Monoclinic PtCu4Al5 from first principles

This crystal was modelled from AgCu4Al5 (C2/m; itself made from AlCu by substitution) by replacing Ag by Pt.

Method
Structure relaxed by PBE in the program VASP. Relaxed separately: the machine-learned potential PET-OMat-S.

Computing times, on virtual CPUs of a shared server
Method | k-points | One run
PBE (VASP) | 7×7×7 | 3.6 min on 2 CPUs
PET-OMat-S | n/a | under 1 s on 1 CPU
One run is the wall time to compute the 10-atom cell from scratch, at fixed geometry with those k-points, plus any analysis of its bands, orbitals and charges, which differs between methods.

The density of states is a broadened average over interpolated bands, and can be 20% or more from the value at the Fermi level itself.

Structure
The crystal is monoclinic (C2/m). Its primitive cell in JSON:
{"lattice_angstrom": [[0.0, 4.1056, 0.0], [-2.1948, -2.0528, -5.8102], [-6.1315, -2.0528, -0.0955]], "species": ["Al", "Al", "Al", "Al", "Al", "Cu", "Cu", "Cu", "Cu", "Pt"], "fractional": [[0.5, 0.5, 0.5], [0.1527, 0.853, 0.4523], [0.8473, 0.147, 0.5477], [0.3745, 0.7597, 0.9893], [0.6255, 0.2403, 0.0107], [0.2646, 0.2806, 0.2486], [0.7354, 0.7194, 0.7514], [0.1136, 0.4576, 0.7696], [0.8864, 0.5424, 0.2304], [0.0, 0.0, 0.0]]}

Properties
Property | Method and value
Formation energy (eV/atom) | PBE gives −0.390, PET-OMat-S gives −0.388
Volume per atom (Å³) | PBE gives 14.54, PET-OMat-S gives 14.42
Bulk modulus (GPa) | PET-OMat-S gives 119
Density of states at E_F (states/eV per atom) | PBE gives 0.24

It has no band gap in PBE. The force field EAM has no result, as it relaxes the parent to another structure.

Stability
At 0 K, PET-OMat-S finds no imaginary vibration in a supercell of 80 atoms.